Relaxed structures: RbCl

Hydrostatic pressure was applied to RbCl. The atoms and the lattice relaxed at each pressure.

RbCl (Fm-3m), relaxed in MS2 (GPAW):
{"group": "Fm-3m", "cell": {"a": 6.605}, "sites": [["Cl", "4b", 0, 0, 0.5], ["Rb", "4a", 0, 0, 0]]}

RbCl (Fm-3m), at 0.5 GPa, relaxed in r2SCAN (VASP):
{"group": "Fm-3m", "cell": {"a": 6.551}, "sites": [["Cl", "4b", 0, 0, 0.5], ["Rb", "4a", 0, 0, 0]]}

RbCl (Fm-3m), at 0.5 GPa, relaxed in MS2 (GPAW):
{"group": "Fm-3m", "cell": {"a": 6.544}, "sites": [["Cl", "4b", 0, 0, 0.5], ["Rb", "4a", 0, 0, 0]]}

RbCl (Fm-3m), at 1 GPa, relaxed in r2SCAN (VASP):
{"group": "Fm-3m", "cell": {"a": 6.498}, "sites": [["Cl", "4b", 0, 0, 0.5], ["Rb", "4a", 0, 0, 0]]}

RbCl (Fm-3m), at 1 GPa, relaxed in MS2 (GPAW):
{"group": "Fm-3m", "cell": {"a": 6.492}, "sites": [["Cl", "4b", 0, 0, 0.5], ["Rb", "4a", 0, 0, 0]]}

RbCl (Fm-3m), at 1.5 GPa, relaxed in r2SCAN (VASP):
{"group": "Fm-3m", "cell": {"a": 6.451}, "sites": [["Cl", "4b", 0, 0, 0.5], ["Rb", "4a", 0, 0, 0]]}

RbCl (Fm-3m), at 1.5 GPa, relaxed in PBE (Quantum ESPRESSO):
{"group": "Fm-3m", "cell": {"a": 6.504}, "sites": [["Cl", "4b", 0, 0, 0.5], ["Rb", "4a", 0, 0, 0]]}

RbCl (Fm-3m), at 1.5 GPa, relaxed in MS2 (GPAW):
{"group": "Fm-3m", "cell": {"a": 6.445}, "sites": [["Cl", "4b", 0, 0, 0.5], ["Rb", "4a", 0, 0, 0]]}
